Relaxed structures: Ce2ZrS6

In Ce2ZrS6, one Ce atom in 8 was replaced by Y or La. All runs used one cell of 36 atoms, in which the atoms and the lattice relaxed.

Y substituting for Ce in Ce2ZrS6 (P-3m1), 1 in 8, relaxed in PBEsol:
{"group": "P3m1", "cell": {"a": 9.217, "c": 10.482}, "sites": [["Ce", "1b", "1/3", "2/3", 0.3237], ["Ce", "3d", 0.3324, 0.1662, 0.3255], ["Ce", "3d", 0.5001, 0.0001, 0.6754], ["S", "1a", 0, 0, 0.4103], ["S", "1a", 0, 0, 0.9542], ["S", "1b", "1/3", "2/3", 0.051], ["S", "1b", "1/3", "2/3", 0.5892], ["S", "1c", "2/3", "1/3", 0.2427], ["S", "1c", "2/3", "1/3", 0.7599], ["S", "3d", 0.0005, 0.5003, 0.9501], ["S", "3d", 0.001, 0.5005, 0.4099], ["S", "3d", 0.1661, 0.3322, 0.758], ["S", "3d", 0.1666, 0.3331, 0.2411], ["S", "3d", 0.3342, 0.1671, 0.0504], ["S", "3d", 0.3358, 0.1679, 0.589], ["Y", "1a", 0, 0, 0.6747], ["Zr", "1c", "2/3", "1/3", 0.0006], ["Zr", "3d", 0.1661, 0.3322, 0.9985]]}

La substituting for Ce in Ce2ZrS6 (P-3m1), 1 in 8, relaxed in PBEsol:
{"group": "P3m1", "cell": {"a": 9.233, "c": 10.547}, "sites": [["Ce", "1b", "1/3", "2/3", 0.3225], ["Ce", "3d", 0.3332, 0.1666, 0.3239], ["Ce", "3d", 0.5002, 0.0005, 0.6743], ["La", "1a", 0, 0, 0.6768], ["S", "1a", 0, 0, 0.4033], ["S", "1a", 0, 0, 0.9608], ["S", "1b", "1/3", "2/3", 0.051], ["S", "1b", "1/3", "2/3", 0.5853], ["S", "1c", "2/3", "1/3", 0.2428], ["S", "1c", "2/3", "1/3", 0.7626], ["S", "3d", 0.0021, 0.501, 0.4086], ["S", "3d", 0.167, 0.334, 0.2409], ["S", "3d", 0.1713, 0.3427, 0.7614], ["S", "3d", 0.3347, 0.1674, 0.0512], ["S", "3d", 0.3433, 0.1716, 0.5859], ["S", "3d", 0.5005, 0.001, 0.951], ["Zr", "1c", "2/3", "1/3", 0.0015], ["Zr", "3d", 0.1665, 0.3331, 0.0005]]}
